Relaxed structures: HfZrTi2O8

Biaxial strain was applied to HfZrTi2O8 in the (001) plane. Positive strain is tensile. Indices refer to the conventional cell of the ordered crystal (Cm). The atoms and the rest of the lattice relaxed, so that the only stress is the imposed one.

HfZrTi2O8 (Cm), relaxed in r2SCAN (VASP):
{"group": "Cm", "cell": {"a": 10.854, "b": 3.926, "c": 7.726, "beta": 110.48}, "sites": [["Hf", "2a", 0.2534, 0.5, 0.6329], ["O", "2a", 0.0476, 0.5, 0.527], ["O", "2a", 0.0489, 0.5, 0.0236], ["O", "2a", 0.1992, 0, 0.1011], ["O", "2a", 0.2087, 0, 0.6013], ["O", "2a", 0.2911, 0.5, 0.3858], ["O", "2a", 0.2939, 0.5, 0.9089], ["O", "2a", 0.4528, 0.5, 0.2134], ["O", "2a", 0.4573, 0.5, 0.7396], ["Ti", "2a", 0.0066, 0, 0.006], ["Ti", "2a", 0.2419, 0.5, 0.118], ["Zr", "2a", 0.4985, 0.5, 0.4923]]}

HfZrTi2O8 (Cm), -0.8% biaxial strain in the (001) plane, relaxed in r2SCAN (VASP):
{"group": "Cm", "cell": {"a": 10.767, "b": 3.895, "c": 7.761, "beta": 109.99}, "sites": [["Hf", "2a", 0.2544, 0.5, 0.6356], ["O", "2a", 0.0475, 0.5, 0.5246], ["O", "2a", 0.0481, 0.5, 0.022], ["O", "2a", 0.2001, 0, 0.1028], ["O", "2a", 0.2087, 0, 0.604], ["O", "2a", 0.2899, 0.5, 0.3867], ["O", "2a", 0.295, 0.5, 0.9099], ["O", "2a", 0.4517, 0.5, 0.2124], ["O", "2a", 0.4586, 0.5, 0.7387], ["Ti", "2a", 0.0052, 0, 0.0035], ["Ti", "2a", 0.2433, 0.5, 0.1204], ["Zr", "2a", 0.4974, 0.5, 0.4895]]}

HfZrTi2O8 (Cm), -0.8% biaxial strain in the (001) plane, relaxed in PBEsol (VASP):
{"group": "Cm", "cell": {"a": 10.752, "b": 3.883, "c": 7.735, "beta": 110.09}, "sites": [["Hf", "2a", 0.2545, 0.5, 0.6354], ["O", "2a", 0.0472, 0.5, 0.5296], ["O", "2a", 0.0481, 0.5, 0.0223], ["O", "2a", 0.2003, 0, 0.1025], ["O", "2a", 0.2082, 0, 0.5988], ["O", "2a", 0.2899, 0.5, 0.386], ["O", "2a", 0.2953, 0.5, 0.9101], ["O", "2a", 0.4519, 0.5, 0.2125], ["O", "2a", 0.4588, 0.5, 0.7392], ["Ti", "2a", 0.0056, 0, 0.0037], ["Ti", "2a", 0.243, 0.5, 0.1203], ["Zr", "2a", 0.4972, 0.5, 0.4895]]}

HfZrTi2O8 (Cm), -1.6% biaxial strain in the (001) plane, relaxed in r2SCAN (VASP):
{"group": "Cm", "cell": {"a": 10.68, "b": 3.863, "c": 7.789, "beta": 109.1}, "sites": [["Hf", "2a", 0.2553, 0.5, 0.639], ["O", "2a", 0.0476, 0.5, 0.0186], ["O", "2a", 0.0487, 0.5, 0.5109], ["O", "2a", 0.2004, 0, 0.1064], ["O", "2a", 0.2076, 0, 0.6169], ["O", "2a", 0.2894, 0.5, 0.3893], ["O", "2a", 0.2964, 0.5, 0.9119], ["O", "2a", 0.4503, 0.5, 0.2104], ["O", "2a", 0.4594, 0.5, 0.7364], ["Ti", "2a", 0.0037, 0, 0.0005], ["Ti", "2a", 0.2447, 0.5, 0.1235], ["Zr", "2a", 0.4966, 0.5, 0.4861]]}

HfZrTi2O8 (Cm), -1.6% biaxial strain in the (001) plane, relaxed in PBEsol (VASP):
{"group": "Cm", "cell": {"a": 10.665, "b": 3.851, "c": 7.757, "beta": 108.83}, "sites": [["Hf", "2a", 0.255, 0.5, 0.6391], ["O", "2a", 0.0479, 0.5, 0.0171], ["O", "2a", 0.05, 0.5, 0.5], ["O", "2a", 0.2001, 0, 0.1082], ["O", "2a", 0.2055, 0, 0.6265], ["O", "2a", 0.2902, 0.5, 0.3906], ["O", "2a", 0.2971, 0.5, 0.9133], ["O", "2a", 0.4497, 0.5, 0.2095], ["O", "2a", 0.459, 0.5, 0.7352], ["Ti", "2a", 0.004, 0, 0.0008], ["Ti", "2a", 0.2446, 0.5, 0.1236], ["Zr", "2a", 0.4968, 0.5, 0.4861]]}

HfZrTi2O8 (Cm), -2.4% biaxial strain in the (001) plane, relaxed in r2SCAN (VASP):
{"group": "Cm", "cell": {"a": 10.593, "b": 3.832, "c": 7.814, "beta": 108.07}, "sites": [["Hf", "2a", 0.2554, 0.5, 0.6421], ["O", "2a", 0.0475, 0.5, 0.0139], ["O", "2a", 0.0514, 0.5, 0.4952], ["O", "2a", 0.2004, 0, 0.1113], ["O", "2a", 0.2049, 0, 0.6318], ["O", "2a", 0.2899, 0.5, 0.3928], ["O", "2a", 0.2978, 0.5, 0.9143], ["O", "2a", 0.4487, 0.5, 0.2081], ["O", "2a", 0.4591, 0.5, 0.7332], ["Ti", "2a", 0.0023, 0, 0.9974], ["Ti", "2a", 0.246, 0.5, 0.1267], ["Zr", "2a", 0.4965, 0.5, 0.483]]}

HfZrTi2O8 (Cm), -2.4% biaxial strain in the (001) plane, relaxed in PBEsol (VASP):
{"group": "Cm", "cell": {"a": 10.579, "b": 3.82, "c": 7.783, "beta": 107.91}, "sites": [["Hf", "2a", 0.2551, 0.5, 0.6421], ["O", "2a", 0.0479, 0.5, 0.0126], ["O", "2a", 0.0524, 0.5, 0.4895], ["O", "2a", 0.2002, 0, 0.1128], ["O", "2a", 0.203, 0, 0.6368], ["O", "2a", 0.2906, 0.5, 0.3934], ["O", "2a", 0.2985, 0.5, 0.9153], ["O", "2a", 0.4484, 0.5, 0.2076], ["O", "2a", 0.4587, 0.5, 0.7325], ["Ti", "2a", 0.0026, 0, 0.9974], ["Ti", "2a", 0.2459, 0.5, 0.127], ["Zr", "2a", 0.4967, 0.5, 0.483]]}

HfZrTi2O8 (Cm), -2.4% biaxial strain in the (001) plane, other dimensions held, relaxed in r2SCAN (VASP):
{"group": "Cm", "cell": {"a": 10.594, "b": 3.832, "c": 7.704, "beta": 110.04}, "sites": [["Hf", "2a", 0.2552, 0.5, 0.6369], ["O", "2a", 0.0457, 0.5, 0.0214], ["O", "2a", 0.0462, 0.5, 0.5399], ["O", "2a", 0.2024, 0, 0.103], ["O", "2a", 0.2099, 0, 0.5903], ["O", "2a", 0.2875, 0.5, 0.385], ["O", "2a", 0.2951, 0.5, 0.9092], ["O", "2a", 0.4521, 0.5, 0.213], ["O", "2a", 0.4609, 0.5, 0.7399], ["Ti", "2a", 0.0043, 0, 0.0013], ["Ti", "2a", 0.2439, 0.5, 0.1222], ["Zr", "2a", 0.4968, 0.5, 0.4879]]}

HfZrTi2O8 (Cm), -2.4% biaxial strain in the (001) plane, other dimensions held, relaxed in PBEsol (VASP):
{"group": "Cm", "cell": {"a": 10.579, "b": 3.82, "c": 7.677, "beta": 110.1}, "sites": [["Hf", "2a", 0.2549, 0.5, 0.6365], ["O", "2a", 0.0457, 0.5, 0.0218], ["O", "2a", 0.046, 0.5, 0.5471], ["O", "2a", 0.2027, 0, 0.1027], ["O", "2a", 0.2091, 0, 0.5826], ["O", "2a", 0.2879, 0.5, 0.3844], ["O", "2a", 0.2954, 0.5, 0.9095], ["O", "2a", 0.4523, 0.5, 0.2131], ["O", "2a", 0.4607, 0.5, 0.7403], ["Ti", "2a", 0.0048, 0, 0.0016], ["Ti", "2a", 0.2437, 0.5, 0.1221], ["Zr", "2a", 0.4968, 0.5, 0.4882]]}
